Relaxed structures: LiLaTi2O6

Hydrostatic pressure was applied to LiLaTi2O6. The atoms and the lattice relaxed at each pressure.

LiLaTi2O6 (I-42m), unstable to distortion according to a learned potential, relaxed in r2SCAN (VASP):
{"group": "I-42m", "cell": {"a": 5.393, "c": 7.774}, "sites": [["La", "2a", 0, 0, 0], ["Li", "2b", 0, 0, 0.5], ["O", "4c", 0, 0.5, 0], ["O", "8i", 0.1939, 0.1939, 0.7436], ["Ti", "4d", 0, 0.5, 0.25]]}

LiLaTi2O6 (I-42m), at 3 GPa, relaxed in r2SCAN (VASP):
{"group": "I-42m", "cell": {"a": 5.359, "c": 7.742}, "sites": [["La", "2a", 0, 0, 0], ["Li", "2b", 0, 0, 0.5], ["O", "4c", 0, 0.5, 0], ["O", "8i", 0.192, 0.192, 0.7417], ["Ti", "4d", 0, 0.5, 0.25]]}

LiLaTi2O6 (I-42m), at 3 GPa, relaxed in PBEsol (VASP):
{"group": "I-42m", "cell": {"a": 5.327, "c": 7.715}, "sites": [["La", "2a", 0, 0, 0], ["Li", "2b", 0, 0, 0.5], ["O", "4c", 0, 0.5, 0], ["O", "8i", 0.1901, 0.1901, 0.7418], ["Ti", "4d", 0, 0.5, 0.25]]}

LiLaTi2O6 (I-42m), at 6 GPa, relaxed in r2SCAN (VASP):
{"group": "I-42m", "cell": {"a": 5.327, "c": 7.713}, "sites": [["La", "2a", 0, 0, 0], ["Li", "2b", 0, 0, 0.5], ["O", "4c", 0, 0.5, 0], ["O", "8i", 0.1903, 0.1903, 0.7399], ["Ti", "4d", 0, 0.5, 0.25]]}

LiLaTi2O6 (I-42m), at 6 GPa, relaxed in PBEsol (VASP):
{"group": "I-42m", "cell": {"a": 5.294, "c": 7.686}, "sites": [["La", "2a", 0, 0, 0], ["Li", "2b", 0, 0, 0.5], ["O", "4c", 0, 0.5, 0], ["O", "8i", 0.1883, 0.1883, 0.7398], ["Ti", "4d", 0, 0.5, 0.25]]}

LiLaTi2O6 (I-42m), at 9 GPa, relaxed in r2SCAN (VASP):
{"group": "I-42m", "cell": {"a": 5.296, "c": 7.685}, "sites": [["La", "2a", 0, 0, 0], ["Li", "2b", 0, 0, 0.5], ["O", "4c", 0, 0.5, 0], ["O", "8i", 0.1887, 0.1887, 0.7382], ["Ti", "4d", 0, 0.5, 0.25]]}

LiLaTi2O6 (I-42m), at 9 GPa, relaxed in PBEsol (VASP):
{"group": "I-42m", "cell": {"a": 5.262, "c": 7.659}, "sites": [["La", "2a", 0, 0, 0], ["Li", "2b", 0, 0, 0.5], ["O", "4c", 0, 0.5, 0], ["O", "8i", 0.1866, 0.1866, 0.7379], ["Ti", "4d", 0, 0.5, 0.25]]}
